Relaxed structures: La2BiSbO4Te2

In La2BiSbO4Te2, every Sb atom was replaced by As or Y. Each began in the structure of La2BiSbO4Te2, and the atoms and the lattice relaxed within its symmetry.

La2BiSbO4Te2 (Amm2), relaxed in MS-PBEl (VASP):
{"group": "Amm2", "cell": {"a": 5.723, "b": 5.723, "c": 12.795}, "sites": [["Bi", "2b", 0.5, 0, 0.8022], ["La", "2a", 0, 0, 0.0032], ["La", "2b", 0.5, 0, 0.4982], ["O", "8f", 0.2406, 0.2408, 0.4], ["Sb", "2a", 0, 0, 0.3221], ["Te", "2a", 0, 0, 0.6557], ["Te", "2b", 0.5, 0, 0.153]]}

La2BiAsO4Te2 (Amm2), unstable to distortion according to a learned potential, relaxed in r2SCAN (VASP):
{"group": "Amm2", "cell": {"a": 5.637, "b": 5.642, "c": 12.835}, "sites": [["As", "2a", 0, 0, 0.3379], ["Bi", "2b", 0.5, 0, 0.7966], ["La", "2a", 0, 0, 0.0047], ["La", "2b", 0.5, 0, 0.4971], ["O", "8f", 0.2314, 0.2317, 0.398], ["Te", "2a", 0, 0, 0.6561], ["Te", "2b", 0.5, 0, 0.1501]]}

La2YBiO4Te2 (Amm2), relaxed in MS-PBEl (VASP):
{"group": "Amm2", "cell": {"a": 5.741, "b": 5.741, "c": 12.905}, "sites": [["Bi", "2b", 0.5, 0, 0.1912], ["La", "2a", 0, 0, 0.0043], ["La", "2b", 0.5, 0, 0.5042], ["O", "8f", 0.2473, 0.2475, 0.5998], ["Te", "2a", 0, 0, 0.3433], ["Te", "2b", 0.5, 0, 0.842], ["Y", "2a", 0, 0, 0.6815]]}
